Computed properties of Sr2Ag2Se3 (C2/m)

This crystal was modelled from Ba2Ag2Se3 (C2/m) by replacing Ba by Sr.

How was it computed?
We optimised the atoms and lattice with plane-wave HSE06 in our DFT code, keeping the symmetry. We then ran the hybrid HISS+SOC (our DFT code) on the result. For comparison we relaxed it with r2SCAN (our DFT code).

Computing times, on virtual CPUs of a shared AMD EPYC server
Method | k-points | One run
HSE06 (our DFT code) | 6×6×6 | 70 s on 16 CPUs
r2SCAN (our DFT code) | 6×6×6 | 2.6 min on 2 CPUs
r2SCAN+D3(BJ)-ATM (our DFT code) | 6×6×6 | 93 s on 4 CPUs
HISS+SOC (our DFT code) | 3×3×3 | 3.3 min on 12 CPUs
One run is the wall time to compute the 14-atom cell from scratch, at fixed geometry with those k-points, plus any analysis of its bands, orbitals and charges, which differs between methods.

HISS is a doubly range-separated hybrid on PBE, with exact exchange only at middle range.

Where are the atoms?
The crystal is monoclinic (C2/m). Its primitive cell in POSCAR format:
Sr2Ag2Se3
1.0
0 -4.2836 0
-7.9041 2.1418 -0.0538
-1.2972 2.1418 -10.7648
Se Ag Sr
6 4 4
Direct
0.9059 0.9671 0.8447
0.0941 0.0329 0.1553
0.8344 0.4967 0.1721
0.1656 0.5033 0.8279
0.6226 0.7642 0.4809
0.3774 0.2358 0.5191
0.9562 0.2404 0.6719
0.0438 0.7596 0.3281
0.5858 0.5031 0.6684
0.4142 0.4969 0.3316
0.7361 0.1353 0.337
0.2639 0.8647 0.663
0.6001 0.2439 0.9563
0.3999 0.7561 0.0437

What is known of its stability?
At 0 K, PBEsol in our DFT code finds no imaginary vibration at the zone centre.

What does the calculation predict?
Band gap (eV): HSE06 gives 1.77, r2SCAN gives 1.34, HISS+SOC gives 2.13
Formation energy (eV/atom): HSE06 gives −1.332, r2SCAN gives −1.371
Volume per atom (Å³): HSE06 gives 26.01, r2SCAN gives 25.89
Harmonic-mean electron mass (m_e): r2SCAN gives 0.184
Harmonic-mean hole mass (m_e): r2SCAN gives 0.42

In HSE06 the gap is direct. LDA in the program VASP disagrees on the band gap, giving 0.65 eV. Local-orbital PBEsol in the program GPAW disagrees on the band gap, giving 0.74 eV.